Relaxed structures: Hf2ZrTiSe8

Sheets with different numbers of (100) layers were taken from layered Hf2ZrTiSe8, stacked as in the bulk. Indices refer to the conventional cell of the ordered crystal (P2). Each sheet stands free in vacuum, and its atoms and in-plane lattice relaxed.

A sheet of Hf2ZrTiSe8 (P2), 1 layer, relaxed in r2SCAN+D3(BJ) (VASP):
12
Lattice="6.4337 0 0 0 7.4369 0 0 0 16.2119" pbc="T T F"
Se 5.36 5.595 6.529
Se 2.169 0.049 6.574
Se 5.287 1.842 6.565
Se 2.197 3.664 6.567
Hf 0 0.01 8.106
Ti 3.217 1.867 8.106
Zr 0 3.698 8.106
Hf 3.217 5.589 8.106
Se 4.265 0.049 9.638
Se 1.146 1.842 9.647
Se 4.237 3.664 9.645
Se 1.074 5.595 9.683

A sheet of Hf2ZrTiSe8 (P2), 2 layers, relaxed in r2SCAN+D3(BJ) (VASP):
24
Lattice="6.4269 0 0 0 7.4292 0 0 0 22.3277" pbc="T T F"
Se 2.169 0.056 6.546
Se 5.279 1.841 6.54
Se 2.197 3.655 6.539
Se 5.357 5.59 6.498
Hf 0.003 0.01 8.074
Ti 3.219 1.863 8.105
Zr 0.004 3.694 8.075
Hf 3.21 5.581 8.067
Se 4.261 0.045 9.61
Se 1.141 1.84 9.625
Se 4.236 3.667 9.618
Se 1.077 5.589 9.652
Se 2.161 0.045 12.718
Se 5.282 1.84 12.702
Se 2.187 3.667 12.709
Se 5.345 5.589 12.676
Ti 3.203 1.863 14.223
Hf 6.419 0.01 14.254
Zr 6.418 3.694 14.252
Hf 3.212 5.581 14.261
Se 4.253 0.056 15.782
Se 1.143 1.841 15.787
Se 4.225 3.655 15.789
Se 1.066 5.59 15.83
